Relaxed structures: WTi3S3Se5

Biaxial strain was applied to WTi3S3Se5 in the (001) plane. Positive strain is tensile. Indices refer to the conventional cell of the ordered crystal (Pm). The atoms and the rest of the lattice relaxed, so that the only stress is the imposed one.

WTi3S3Se5 (Pm), +0.75% biaxial strain in the (001) plane, relaxed in PBE+D3(BJ) (GPAW):
{"group": "Pm", "cell": {"a": 5.871, "b": 3.361, "c": 12.092, "beta": 90.85}, "sites": [["S", "1a", 0.3326, 0, 0.6283], ["S", "1a", 0.3397, 0, 0.8764], ["S", "1b", 0.1606, 0.5, 0.1213], ["Se", "1a", 0.6632, 0, 0.1133], ["Se", "1a", 0.6679, 0, 0.3779], ["Se", "1b", 0.1679, 0.5, 0.3878], ["Se", "1b", 0.8365, 0.5, 0.6173], ["Se", "1b", 0.8382, 0.5, 0.884], ["Ti", "1a", 0.3098, 0, 0.2446], ["Ti", "1a", 0.6618, 0, 0.7482], ["Ti", "1b", 0.1765, 0.5, 0.755], ["W", "1b", 0.8453, 0.5, 0.2459]]}

WTi3S3Se5 (Pm), +1.5% biaxial strain in the (001) plane, relaxed in PBE+D3(BJ) (GPAW):
{"group": "Pm", "cell": {"a": 5.914, "b": 3.386, "c": 12.039, "beta": 90.91}, "sites": [["S", "1a", 0.3322, 0, 0.6284], ["S", "1a", 0.3395, 0, 0.8767], ["S", "1b", 0.1603, 0.5, 0.1215], ["Se", "1a", 0.6639, 0, 0.1134], ["Se", "1a", 0.6689, 0, 0.3777], ["Se", "1b", 0.168, 0.5, 0.3878], ["Se", "1b", 0.8367, 0.5, 0.6174], ["Se", "1b", 0.8374, 0.5, 0.8836], ["Ti", "1a", 0.3096, 0, 0.2445], ["Ti", "1a", 0.6611, 0, 0.7475], ["Ti", "1b", 0.1766, 0.5, 0.7558], ["W", "1b", 0.8459, 0.5, 0.2458]]}

WTi3S3Se5 (Pm), +2.25% biaxial strain in the (001) plane, relaxed in PBE+D3(BJ) (GPAW):
{"group": "Pm", "cell": {"a": 5.958, "b": 3.411, "c": 11.986, "beta": 90.97}, "sites": [["S", "1a", 0.3315, 0, 0.6285], ["S", "1a", 0.3392, 0, 0.8771], ["S", "1b", 0.1602, 0.5, 0.1215], ["Se", "1a", 0.6648, 0, 0.1133], ["Se", "1a", 0.67, 0, 0.3775], ["Se", "1b", 0.1682, 0.5, 0.3877], ["Se", "1b", 0.8362, 0.5, 0.8832], ["Se", "1b", 0.8368, 0.5, 0.6174], ["Ti", "1a", 0.3097, 0, 0.2444], ["Ti", "1a", 0.6602, 0, 0.7469], ["Ti", "1b", 0.1765, 0.5, 0.7567], ["W", "1b", 0.8466, 0.5, 0.2457]]}

WTi3S3Se5 (Pm), +2.25% biaxial strain in the (001) plane, other dimensions held, relaxed in PBE+D3(BJ) (GPAW):
{"group": "Pm", "cell": {"a": 5.958, "b": 3.411, "c": 12.143, "beta": 90.82}, "sites": [["S", "1a", 0.3321, 0, 0.6299], ["S", "1a", 0.3393, 0, 0.8756], ["S", "1b", 0.1605, 0.5, 0.1231], ["Se", "1a", 0.6651, 0, 0.1147], ["Se", "1a", 0.6694, 0, 0.3762], ["Se", "1b", 0.167, 0.5, 0.3863], ["Se", "1b", 0.8365, 0.5, 0.882], ["Se", "1b", 0.8373, 0.5, 0.6187], ["Ti", "1a", 0.3095, 0, 0.2446], ["Ti", "1a", 0.6608, 0, 0.747], ["Ti", "1b", 0.1766, 0.5, 0.7564], ["W", "1b", 0.846, 0.5, 0.2457]]}
